Relaxed structures from a DFT study of P on O's site in SnO (P4/nmm)

They can include metastable forms and reference structures, such as a clean host or a free molecule. Learned potentials proposed many of the starting structures, and made any amorphous part.

A periodic cell (O23PSn24, charge -1), relaxed in r2SCAN+rVV10:
48
Lattice="7.5891 -3.7946 4.7668 3.7946 7.5891 -4.7668 -3.7946 7.5891 4.7668" pbc="T T T"
Sn 2.803 2.889 -1.155
Sn 6.638 6.693 -1.157
Sn 2.794 6.574 -1.142
Sn 2.834 10.507 -1.147
O 4.98 2.93 -0.117
O 2.813 8.545 -0.092
O 0.73 14.13 -0.063
O 6.745 4.875 -0.005
O 4.683 6.589 -0.033
O 6.582 8.559 0.032
O 0.963 10.499 0.019
O 4.665 10.451 0.031
O 0.722 2.862 0.065
O 8.515 2.869 0.075
O 2.818 4.642 0.08
O 1.004 6.643 0.114
P 2.859 0.942 0.442
Sn 4.796 4.703 1.118
Sn 8.539 4.796 1.133
Sn 4.681 8.535 1.132
Sn 5.236 0.986 1.171
Sn 0.891 4.723 1.211
Sn 1.013 8.558 1.182
Sn 0.895 12.365 1.166
Sn 0.508 0.955 1.262
Sn 6.625 -0.897 3.545
Sn 2.904 6.533 3.518
Sn 2.957 10.516 3.501
Sn 2.793 2.826 3.615
Sn 6.71 2.893 3.61
Sn -0.983 6.59 3.602
Sn 6.546 10.369 3.555
Sn 6.63 6.59 3.651
O 3.017 8.526 4.442
O 6.508 -2.861 4.566
O 4.793 -0.818 4.731
O 6.667 1.058 4.729
O 4.774 2.846 4.677
O 2.865 4.606 4.776
O -0.935 4.838 4.843
O 4.706 6.503 4.764
O 1.215 6.61 4.763
O 6.518 8.444 4.779
O 6.708 4.756 4.862
Sn 4.785 1.006 5.895
Sn 4.733 4.685 5.93
Sn 0.995 4.802 5.933
Sn 4.717 8.503 5.896

A periodic cell (O23PSn24, charge +1), relaxed in r2SCAN+rVV10:
48
Lattice="7.5891 -3.7946 4.7668 3.7946 7.5891 -4.7668 -3.7946 7.5891 4.7668" pbc="T T T"
Sn 2.83 2.945 -1.182
Sn 2.844 6.6 -1.148
Sn 6.629 6.716 -1.13
Sn 2.826 10.493 -1.135
O 2.823 8.534 -0.062
O 4.983 2.906 -0.022
O 0.743 2.964 -0.021
O 6.743 4.845 -0.034
O 0.973 6.605 0.011
O 4.717 6.624 0.009
O 0.962 10.464 0.034
O 4.652 10.483 0.046
O 8.54 2.854 0.077
O 2.879 4.679 0.063
O 6.591 8.605 0.063
O 0.697 14.191 0.053
P 2.849 0.96 0.338
Sn 4.816 4.725 1.135
Sn 8.52 4.8 1.145
Sn 5.162 0.969 1.217
Sn 0.897 4.747 1.16
Sn 0.995 8.537 1.153
Sn 4.683 8.555 1.166
Sn 0.888 12.358 1.178
Sn 0.542 0.957 1.288
Sn 6.568 -0.845 3.599
Sn 2.789 2.855 3.644
Sn 6.654 2.864 3.616
Sn -0.932 6.558 3.6
Sn 2.901 6.551 3.566
Sn 6.654 6.602 3.617
Sn 6.569 10.413 3.601
Sn 2.939 10.486 3.573
O 6.515 -2.776 4.625
O 2.998 8.496 4.623
O 4.754 2.877 4.726
O 1.137 6.59 4.742
O 4.748 -0.814 4.797
O 6.605 1.056 4.774
O 2.869 4.664 4.796
O 6.713 4.712 4.782
O -0.958 4.834 4.839
O 4.749 6.529 4.758
O 6.569 8.457 4.754
Sn 4.746 1.033 5.946
Sn 4.755 4.713 5.928
Sn 0.985 4.798 5.939
Sn 4.787 8.487 5.909

A periodic cell (O23PSn24, atomic moments summing to 0.8 μB), relaxed in r2SCAN+rVV10:
48
Lattice="7.5891 -3.7946 4.7668 3.7946 7.5891 -4.7668 -3.7946 7.5891 4.7668" pbc="T T T"
Sn 2.828 2.907 -1.164
Sn 2.827 6.584 -1.149
Sn 6.633 6.702 -1.141
Sn 2.826 10.496 -1.14
O 4.983 2.907 -0.062
O 2.823 8.534 -0.075
O 0.734 2.91 0.014
O 6.746 4.845 -0.026
O 0.986 6.618 0.045
O 4.709 6.605 -0.007
O 6.587 8.585 0.048
O 0.96 10.466 0.032
O 4.66 10.47 0.036
O 0.705 14.167 0.004
O 8.532 2.849 0.081
O 2.857 4.659 0.068
P 2.849 0.951 0.408
Sn 4.809 4.714 1.129
Sn 8.53 4.794 1.137
Sn 5.201 0.978 1.191
Sn 0.9 4.733 1.173
Sn 1.003 8.538 1.163
Sn 4.682 8.545 1.153
Sn 0.891 12.358 1.178
Sn 0.512 0.957 1.264
Sn 2.903 6.534 3.544
Sn 2.951 10.492 3.543
Sn 6.59 -0.873 3.567
Sn 2.791 2.84 3.63
Sn 6.674 2.866 3.608
Sn -0.951 6.574 3.615
Sn 6.643 6.589 3.635
Sn 6.553 10.384 3.576
O 3.018 8.499 4.547
O 6.499 -2.818 4.583
O 4.76 2.857 4.702
O 1.162 6.592 4.742
O 4.764 -0.817 4.769
O 6.633 1.048 4.754
O 2.868 4.638 4.789
O 6.707 4.719 4.816
O -0.955 4.829 4.842
O 4.733 6.508 4.765
O 6.554 8.444 4.767
Sn 4.765 1.018 5.928
Sn 4.746 4.69 5.93
Sn 0.988 4.794 5.937
Sn 4.767 8.481 5.912

A periodic cell (O23PSn24, charge -1), relaxed in r2SCAN+rVV10:
48
Lattice="7.5891 -3.7946 4.7668 3.7946 7.5891 -4.7668 -3.7946 7.5891 4.7668" pbc="T T T"
Sn 2.842 2.891 -1.168
Sn 6.642 6.643 -1.153
Sn 2.771 6.551 -1.132
Sn 2.837 10.45 -1.127
O 10.342 4.65 -0.157
O 0.764 13.98 -0.16
O 4.92 2.928 -0.125
O 2.793 8.509 -0.058
O 6.728 4.84 0.015
O 4.674 6.557 -0.04
O 6.596 8.489 0.046
O 4.686 10.378 0.041
O 0.941 10.466 0.015
O 0.703 2.834 0.14
O 8.49 2.837 0.092
O 2.791 4.635 0.09
O 0.971 6.627 0.126
O 2.893 12.347 0.082
P 2.834 0.863 0.319
Sn 4.776 4.683 1.129
Sn 8.545 4.751 1.143
Sn 4.681 8.482 1.148
Sn 5.169 0.906 1.188
Sn 0.885 4.702 1.235
Sn 0.979 8.531 1.194
Sn 0.892 12.321 1.161
Sn 0.543 0.981 1.299
Sn 2.877 6.497 3.547
Sn 2.93 10.481 3.531
Sn 6.646 -0.951 3.565
Sn 2.787 2.757 3.617
Sn 6.69 2.849 3.616
Sn -1.062 6.475 3.552
Sn 6.522 10.308 3.567
Sn 6.599 6.568 3.665
O 2.972 8.509 4.479
O 4.811 -0.893 4.734
O 6.662 1.014 4.733
O 4.756 2.787 4.682
O 2.858 4.542 4.76
O 4.666 6.473 4.792
O 1.24 6.557 4.843
O 6.477 8.408 4.816
O 6.667 4.728 4.865
Sn 4.786 0.946 5.897
Sn 4.708 4.628 5.931
Sn 4.675 8.467 5.925
Sn 1 4.738 5.951

A periodic cell (O49PSn50, atomic moments summing to 0.9 μB), relaxed in r2SCAN+rVV10:
100
Lattice="0 -11.3837 4.7668 -7.5891 3.7946 9.5336 -11.3837 3.7946 -4.7668" pbc="T T T"
Sn -8.527 -0.935 -1.156
Sn -12.335 2.833 -1.166
Sn -8.53 2.845 -1.171
Sn -12.385 -0.905 -1.143
O -10.575 -4.54 -0.028
O -12.446 -2.717 0.042
O -4.657 -2.729 -0.019
O -10.436 -0.94 -0.04
O -6.613 -0.915 -0.042
O -2.763 -0.914 0.019
O -12.339 0.936 0.048
O -4.693 0.95 0.041
O -8.529 0.956 -0.028
O -14.219 2.84 -0.007
O -10.431 2.838 -0.017
O -8.51 -2.791 0.092
Sn -10.431 0.944 1.141
Sn -6.624 0.954 1.139
Sn -2.81 0.971 1.143
Sn -10.692 -6.623 1.239
Sn -6.377 -6.636 1.233
Sn -10.488 -2.784 1.168
Sn -6.568 -2.789 1.168
Sn -2.843 -2.837 1.157
Sn -14.258 0.981 1.175
Sn -14.207 4.731 1.178
Sn -16.109 6.393 3.548
Sn -4.717 -8.528 3.598
Sn -0.987 -8.437 3.6
Sn -12.351 -4.723 3.614
Sn -8.536 -4.733 3.611
Sn -4.767 -4.683 3.597
Sn -8.533 -0.958 3.593
Sn -12.345 -0.939 3.636
Sn -4.749 -0.928 3.622
Sn -16.137 2.845 3.629
Sn -12.277 2.816 3.609
Sn -8.498 2.824 3.605
O -0.958 -10.382 4.645
O -6.614 -8.548 4.74
O -12.331 -6.642 4.732
O -4.746 -6.626 4.712
O -8.516 0.928 4.744
O -14.208 2.856 4.721
O -2.843 -8.498 4.805
O -8.521 -6.642 4.765
O -14.237 -4.742 4.808
O -10.444 -4.732 4.752
O -6.633 -4.728 4.778
O -2.927 -4.666 4.777
O -8.538 -2.856 4.764
O -12.361 -2.82 4.812
O -4.779 -2.789 4.786
O -10.426 -0.956 4.756
O -14.249 -0.913 4.8
O -6.655 -0.942 4.758
O -4.738 0.93 4.822
O -16.132 0.996 4.811
O -12.308 0.955 4.788
O -10.357 2.804 4.76
O -6.625 2.832 4.799
O -12.223 4.639 4.787
O -18.192 6.505 4.81
O -16.15 4.69 4.867
Sn -10.434 -6.645 5.902
Sn -6.622 -6.64 5.905
Sn -2.905 -6.583 5.934
Sn -14.246 -2.83 5.948
Sn -10.441 -2.844 5.929
Sn -6.653 -2.823 5.928
Sn -10.396 0.934 5.92
Sn -6.652 0.931 5.949
Sn -14.212 0.985 5.942
Sn -18.098 4.701 5.936
Sn -14.162 4.698 5.928
Sn -16.14 -0.694 8.308
Sn -4.735 -8.553 8.413
Sn -12.296 -4.834 8.353
Sn -8.535 -4.742 8.393
Sn -4.747 -4.703 8.401
Sn -8.586 -0.976 8.367
Sn -12.32 -0.895 8.354
Sn -8.539 2.809 8.356
Sn -12.275 2.89 8.377
O -12.312 -2.889 9.406
O -8.494 -6.644 9.524
O -4.754 -6.623 9.528
O -14.095 -4.932 9.498
O -10.427 -4.776 9.546
P -16.127 -2.836 9.545
O -8.59 -2.841 9.55
O -10.506 -0.969 9.547
O -6.679 -0.963 9.493
O -8.621 0.848 9.518
O -6.649 -4.702 9.555
O -14.052 -0.8 9.569
Sn -10.383 -6.679 10.699
Sn -6.63 -6.629 10.7
Sn -10.465 -2.857 10.668
Sn -6.666 -2.814 10.706

A periodic cell (O49PSn50, charge -1), relaxed in r2SCAN+rVV10:
100
Lattice="0 -11.3837 4.7668 -7.5891 3.7946 9.5336 -11.3837 3.7946 -4.7668" pbc="T T T"
Sn -12.338 2.825 -1.163
Sn -8.523 2.83 -1.173
Sn -8.527 -0.951 -1.149
Sn -12.387 -0.922 -1.131
O -10.566 -4.557 0.01
O -4.649 -2.748 -0.04
O -10.442 -0.952 -0.025
O -6.605 -0.924 -0.04
O -2.766 -0.913 0.037
O -8.535 0.943 -0.032
O -14.217 2.829 0.008
O -10.424 2.829 -0.017
O -8.513 -2.787 0.125
O -12.438 -2.735 0.051
O -12.336 0.931 0.052
O -4.7 0.941 0.076
Sn -10.429 0.937 1.145
Sn -6.393 -6.692 1.226
Sn -10.668 -6.6 1.231
Sn -2.85 -2.853 1.166
Sn -10.489 -2.793 1.191
Sn -6.553 -2.802 1.163
Sn -6.632 0.932 1.155
Sn -14.255 0.967 1.182
Sn -2.794 0.968 1.152
Sn -14.206 4.724 1.182
Sn -16.153 6.357 3.55
Sn -4.722 -8.565 3.606
Sn -0.963 -8.442 3.599
Sn -12.349 -4.736 3.613
Sn -8.529 -4.746 3.605
Sn -4.752 -4.712 3.593
Sn -12.341 -0.961 3.643
Sn -8.538 -0.98 3.584
Sn -4.736 -0.939 3.623
Sn -16.127 2.823 3.637
Sn -12.275 2.808 3.6
Sn -8.497 2.82 3.603
O -0.943 -10.398 4.636
O -4.745 -6.656 4.705
O -12.33 -6.645 4.73
O -10.435 -4.749 4.745
O -6.657 -0.965 4.743
O -8.524 0.915 4.721
O -14.191 2.833 4.722
O -6.63 -8.566 4.76
O -2.828 -8.518 4.789
O -8.518 -6.648 4.754
O -14.248 -4.758 4.804
O -6.629 -4.742 4.772
O -2.921 -4.689 4.804
O -8.533 -2.877 4.757
O -12.363 -2.841 4.823
O -4.767 -2.803 4.777
O -10.425 -0.985 4.764
O -14.245 -0.934 4.806
O -12.296 0.936 4.769
O -4.74 0.913 4.829
O -16.122 0.98 4.814
O -10.355 2.806 4.758
O -6.63 2.812 4.803
O -12.231 4.627 4.783
O -18.16 6.47 4.78
O -16.136 4.654 4.881
Sn -10.434 -6.655 5.893
Sn -6.62 -6.649 5.896
Sn -2.904 -6.615 5.935
Sn -14.254 -2.851 5.947
Sn -10.434 -2.866 5.931
Sn -6.645 -2.838 5.918
Sn -10.395 0.925 5.912
Sn -6.662 0.904 5.941
Sn -14.202 0.971 5.941
Sn -18.104 4.684 5.935
Sn -14.159 4.674 5.941
Sn -16.103 -0.676 8.314
Sn -4.742 -8.578 8.413
Sn -12.316 -4.851 8.351
Sn -8.525 -4.755 8.385
Sn -4.745 -4.717 8.406
Sn -8.593 -0.989 8.367
Sn -12.319 -0.915 8.35
Sn -8.539 2.797 8.358
Sn -12.263 2.889 8.38
O -12.318 -2.903 9.394
O -8.48 -6.649 9.52
O -4.755 -6.645 9.515
O -14.091 -4.933 9.544
O -10.427 -4.796 9.518
O -8.584 -2.866 9.544
P -16.124 -2.85 9.511
O -6.682 -0.972 9.49
O -14.068 -0.804 9.55
O -8.632 0.843 9.515
O -6.636 -4.716 9.564
O -10.503 -0.986 9.56
Sn -10.382 -6.682 10.695
Sn -6.627 -6.646 10.696
Sn -10.472 -2.885 10.655
Sn -6.665 -2.826 10.713

A periodic cell (O49PSn50, charge -1), relaxed in r2SCAN+rVV10:
100
Lattice="0 -11.3837 4.7668 -7.5891 3.7946 9.5336 -11.3837 3.7946 -4.7668" pbc="T T T"
Sn -8.546 -0.953 -1.16
Sn -12.401 -0.91 -1.157
Sn -12.342 2.83 -1.181
Sn -8.534 2.838 -1.171
O -4.663 -2.768 -0.02
O -12.453 -2.721 0.023
O -10.464 -0.936 -0.05
O -6.625 -0.941 -0.032
O -2.803 -0.914 0.038
O -12.347 0.942 0.041
O -8.54 0.94 -0.04
O -14.237 2.824 -0.038
O -10.432 2.832 -0.018
O -10.634 -4.575 0.107
O -8.565 -2.789 0.114
O -4.72 0.944 0.073
Sn -10.443 0.937 1.137
Sn -6.647 0.937 1.15
Sn -2.867 -2.852 1.177
Sn -10.512 -2.757 1.193
Sn -6.588 -2.817 1.151
Sn -2.817 0.945 1.168
Sn -14.27 0.978 1.162
Sn -14.224 4.704 1.181
Sn -6.429 -6.766 1.251
Sn -10.676 -6.456 1.287
Sn -16.238 6.345 3.507
Sn -4.721 -8.558 3.617
Sn -0.979 -8.47 3.627
Sn -8.554 -4.754 3.612
Sn -12.382 -4.725 3.634
Sn -4.771 -4.711 3.586
Sn -12.351 -0.958 3.635
Sn -8.55 -0.982 3.579
Sn -4.765 -0.939 3.61
Sn -16.133 2.822 3.625
Sn -12.278 2.792 3.584
Sn -8.522 2.824 3.597
O -18.126 6.352 4.615
O -0.937 -10.45 4.687
O -12.346 -6.651 4.729
O -4.742 -6.657 4.725
O -6.681 -0.961 4.75
O -8.54 0.916 4.712
O -14.188 2.804 4.69
O -12.247 4.612 4.748
O -6.644 -8.556 4.755
O -2.823 -8.535 4.81
O -8.541 -6.639 4.772
O -14.257 -4.754 4.842
O -6.639 -4.752 4.761
O -10.47 -4.739 4.751
O -2.934 -4.674 4.784
O -8.543 -2.887 4.756
O -12.386 -2.824 4.831
O -4.794 -2.799 4.769
O -10.426 -0.993 4.752
O -14.263 -0.917 4.785
O -12.29 0.924 4.777
O -4.754 0.914 4.82
O -16.15 0.99 4.813
O -10.367 2.802 4.767
O -6.647 2.823 4.775
O -16.089 4.649 4.861
Sn -10.456 -6.651 5.9
Sn -6.634 -6.65 5.901
Sn -2.9 -6.597 5.934
Sn -10.449 -2.859 5.931
Sn -6.661 -2.843 5.917
Sn -10.402 0.917 5.918
Sn -6.68 0.912 5.926
Sn -14.211 0.973 5.931
Sn -18.098 4.688 5.906
Sn -14.156 4.654 5.941
Sn -14.266 -2.825 5.961
Sn -12.324 -0.906 8.344
Sn -16.055 -0.695 8.302
Sn -8.571 2.787 8.345
Sn -4.742 -8.567 8.42
Sn -12.338 -4.823 8.375
Sn -8.546 -4.745 8.391
Sn -4.764 -4.713 8.405
Sn -8.607 -0.974 8.37
Sn -12.285 2.874 8.386
O -12.343 -2.854 9.429
O -8.507 -6.641 9.529
O -4.76 -6.638 9.525
O -10.458 -4.772 9.522
P -16.16 -2.879 9.512
O -8.591 -2.86 9.545
O -6.698 -0.949 9.483
O -14.133 -0.756 9.45
O -8.667 0.856 9.535
O -6.652 -4.719 9.568
O -10.504 -0.986 9.56
O -14.031 -4.899 9.654
Sn -10.409 -6.682 10.69
Sn -6.644 -6.644 10.696
Sn -10.484 -2.865 10.666
Sn -6.682 -2.815 10.714

A periodic cell (O23PSn24, net moment 1 μB), relaxed in HSE06:
48
Lattice="7.5891 -3.7946 4.7668 3.7946 7.5891 -4.7668 -3.7946 7.5891 4.7668" pbc="T T T"
Sn 2.828 2.942 -1.164
Sn 2.829 6.601 -1.132
Sn 6.643 6.716 -1.137
Sn 2.822 10.489 -1.125
O 2.818 8.539 -0.066
O 0.741 2.922 0.018
O 4.989 2.922 -0.04
O 6.754 4.865 -0.031
O 0.988 6.617 0.05
O 4.715 6.613 -0.016
O 6.593 8.585 0.049
O 0.953 10.466 0.027
O 4.664 10.463 0.029
O 0.707 14.158 0.006
O 8.529 2.85 0.089
O 2.857 4.677 0.07
P 2.857 0.95 0.351
Sn 4.811 4.726 1.118
Sn 8.537 4.797 1.126
Sn 4.692 8.546 1.141
Sn 0.541 0.958 1.248
Sn 5.182 0.974 1.19
Sn 0.9 4.731 1.165
Sn 0.989 8.539 1.152
Sn 0.884 12.358 1.155
Sn 6.596 -0.865 3.591
Sn 2.794 2.826 3.629
Sn 6.682 2.865 3.621
Sn 2.895 6.522 3.57
Sn -0.936 6.551 3.609
Sn 6.634 6.591 3.64
Sn 6.552 10.384 3.602
Sn 2.95 10.497 3.563
O 6.512 -2.815 4.597
O 2.993 8.497 4.551
O 4.762 2.85 4.693
O 4.773 -0.817 4.77
O 6.632 1.055 4.764
O 2.874 4.615 4.793
O 6.706 4.719 4.805
O -0.954 4.822 4.841
O 4.723 6.502 4.769
O 1.159 6.573 4.762
O 6.532 8.436 4.771
Sn 4.762 1.017 5.914
Sn 4.753 4.677 5.913
Sn 0.989 4.778 5.927
Sn 4.737 8.478 5.896

A periodic cell (O23PSn24, charge -1), relaxed in HSE06:
48
Lattice="7.5891 -3.7946 4.7668 3.7946 7.5891 -4.7668 -3.7946 7.5891 4.7668" pbc="T T T"
Sn 2.947 3.028 -1.224
Sn 6.68 6.668 -1.157
Sn 2.758 6.641 -1.141
Sn 2.875 10.47 -1.13
O 0.817 13.866 -0.319
O 4.853 3.126 -0.197
O 10.446 4.633 -0.082
O 4.682 6.621 -0.094
O 6.647 8.485 0.033
O 2.789 8.568 -0.045
O 4.74 10.358 0.017
O 0.936 10.531 -0.031
P 2.863 0.876 0.083
O 8.483 2.915 0.099
O 2.75 4.752 0.055
O 6.742 4.915 0.051
O 0.941 6.724 0.107
O 0.726 2.885 0.235
Sn 4.764 4.793 1.103
Sn 8.593 4.803 1.144
Sn 4.709 8.503 1.123
Sn 0.926 12.353 1.102
Sn 5.081 0.862 1.242
Sn 0.908 4.781 1.223
Sn 0.956 8.608 1.16
Sn 0.692 1.07 1.312
Sn -1.132 6.423 3.439
Sn 6.731 -0.936 3.614
Sn 2.819 2.756 3.599
Sn 6.687 2.899 3.619
Sn 2.851 6.587 3.611
Sn 6.511 10.344 3.59
Sn 2.913 10.55 3.568
Sn 6.559 6.65 3.679
O 2.892 8.635 4.566
O 4.882 -0.901 4.715
O 6.695 1.054 4.713
O 4.763 2.804 4.671
O 2.87 4.554 4.696
O -0.817 4.77 4.811
O 6.626 4.809 4.845
O 4.62 6.559 4.817
O 6.438 8.474 4.846
O 1.358 6.583 5.039
Sn 4.813 0.952 5.854
Sn 4.688 4.666 5.886
Sn 4.638 8.549 5.943
Sn 1.038 4.717 5.952

A periodic cell (O23PSn24, net moment 1 μB), relaxed in DD-RSH-CAM:
48
Lattice="7.5891 -3.7946 4.7668 3.7946 7.5891 -4.7668 -3.7946 7.5891 4.7668" pbc="T T T"
Sn 2.82 2.966 -1.172
Sn 2.829 6.606 -1.116
Sn 6.649 6.715 -1.12
Sn 2.821 10.479 -1.108
O 2.812 8.538 -0.061
O 0.739 2.935 0.022
O 4.998 2.939 -0.029
O 6.761 4.874 -0.034
O 0.98 6.622 0.044
O 4.719 6.621 -0.018
O 0.946 10.466 0.021
O 4.67 10.454 0.026
O 0.696 14.141 0.018
O 8.524 2.855 0.081
O 2.861 4.684 0.063
O 6.602 8.585 0.055
P 2.855 0.945 0.286
Sn 0.904 4.737 1.143
Sn 4.814 4.731 1.103
Sn 8.535 4.799 1.114
Sn 0.983 8.542 1.13
Sn 4.694 8.547 1.126
Sn 0.884 12.355 1.14
Sn 0.554 0.955 1.238
Sn 5.165 0.975 1.18
Sn 6.598 -0.869 3.611
Sn 2.804 2.825 3.649
Sn 6.676 2.865 3.638
Sn -0.924 6.514 3.605
Sn 2.894 6.529 3.59
Sn 6.555 10.386 3.624
Sn 2.941 10.496 3.585
Sn 6.628 6.595 3.658
O 6.518 -2.815 4.62
O 2.987 8.498 4.577
O 4.765 2.851 4.705
O 4.781 -0.814 4.773
O 6.633 1.056 4.762
O 2.876 4.61 4.789
O 6.697 4.721 4.804
O -0.952 4.805 4.838
O 1.164 6.549 4.763
O 4.714 6.506 4.771
O 6.525 8.434 4.772
Sn 4.774 1.017 5.902
Sn 4.742 4.681 5.898
Sn 0.991 4.769 5.913
Sn 4.742 8.485 5.885

A periodic cell (O23PSn24, charge -1), relaxed in DD-RSH-CAM:
48
Lattice="7.5891 -3.7946 4.7668 3.7946 7.5891 -4.7668 -3.7946 7.5891 4.7668" pbc="T T T"
Sn 2.992 3.045 -1.232
Sn 2.758 6.649 -1.127
Sn 6.688 6.67 -1.139
Sn 2.878 10.465 -1.112
O 0.818 13.826 -0.348
O 4.86 3.173 -0.223
O 10.445 4.62 -0.063
O 4.686 6.626 -0.101
O 2.735 4.759 0.039
O 6.754 4.92 0.05
O 6.653 8.487 0.031
O 2.789 8.566 -0.036
O 4.743 10.347 0.015
O 0.936 10.532 -0.036
P 2.864 0.889 0.086
O 8.488 2.912 0.109
O 0.933 6.734 0.089
O 0.678 2.891 0.267
Sn 4.765 4.811 1.071
Sn 8.589 4.801 1.135
Sn 4.716 8.505 1.112
Sn 0.949 8.606 1.136
Sn 0.926 12.348 1.082
Sn 0.901 4.79 1.198
Sn 5.083 0.815 1.256
Sn 0.681 1.097 1.325
Sn -1.152 6.412 3.425
Sn 6.721 -0.939 3.643
Sn 2.819 2.756 3.611
Sn 6.678 2.899 3.625
Sn 2.861 6.586 3.626
Sn 6.514 10.344 3.607
Sn 2.924 10.539 3.59
Sn 6.552 6.651 3.692
O 2.886 8.636 4.596
O 4.888 -0.899 4.731
O 6.687 1.069 4.708
O 4.759 2.81 4.667
O 2.869 4.545 4.698
O -0.807 4.766 4.799
O 6.62 4.812 4.837
O 4.616 6.552 4.818
O 6.429 8.468 4.841
O 1.389 6.565 5.053
Sn 4.818 0.959 5.84
Sn 1.036 4.704 5.936
Sn 4.688 4.662 5.871
Sn 4.646 8.553 5.934
